Computed properties of PbSnSTe (I-4m2)

The starting structure is that of PbS (Fm-3m), with 1/2 of the S replaced by Te and 1/2 of the Pb replaced by Sn in one ordered arrangement.

Method
Structure relaxed by r2SCAN in the program VASP. Relaxed separately: PBEsol (GPAW) and the machine-learned potential PET-OMat-S.

Computing times, on virtual CPUs of a shared Intel Xeon server
Method | k-points | One run
r2SCAN (VASP) | 8×8×8 | not given
PBEsol (GPAW) | 8×8×8 | 3.1 min on 6 CPUs
r2SCAN+rVV10 (VASP) | 8×8×8 | not given
PET-OMat-S | n/a | under 1 s on 1 CPU
One run is the wall time to compute the 8-atom cell from scratch, at fixed geometry with those k-points, plus any analysis of its bands, orbitals and charges, which differs between methods.

A machine-learned potential finds that this structure, once disturbed, distorts and gains at least 26 meV per atom. The formation energy's elemental references include the S8 molecule. Optical values are for the mean permittivity over polarisations, from direct transitions, broadened by 0.1 eV or more, and lack excitons, local fields and phonons. They have a k-mesh of their own (12×12×12), which can leave them a few per cent off. In tests on known crystals, the index and extinction at 193 nm were typically 0.1 off, and at times 0.6.

Structure
The crystal is tetragonal (I-4m2). Its primitive cell in fractional coordinates:
a, b, c = 7.564, 7.564, 7.564 Å; α, β, γ = 131.33°, 131.33°, 71.29°
S 0 0 0
S 0.75 0.25 0.5
Sn 0.5158 0.0158 0.5
Sn 0.9842 0.4842 0.5
Te 0.5 0.5 0
Te 0.25 0.75 0.5
Pb 0.7655 0.7655 0
Pb 0.2345 0.2345 0

Sn has 3 S at 2.88 to 3.12 and 3 Te at 3.12 to 3.27 Å.

Stability
At 0 K, PET-OMat-S finds it unstable, with imaginary vibration at the zone centre (down to 108i cm⁻¹).

Properties
Formation energy (eV/atom): r2SCAN gives −0.397, PBEsol gives −0.353, PET-OMat-S gives −0.366
Volume per atom (Å³): r2SCAN gives 29.87, PBEsol gives 28.57, PET-OMat-S gives 30.33
Reflectance at 589 nm (%): r2SCAN gives 59.2, PBEsol gives 64.8
Refractive index at 589 nm: r2SCAN gives 5.03, PBEsol gives 4.73
Extinction coefficient at 193 nm: r2SCAN gives 1.43, PBEsol gives 1.80

It has no band gap in r2SCAN.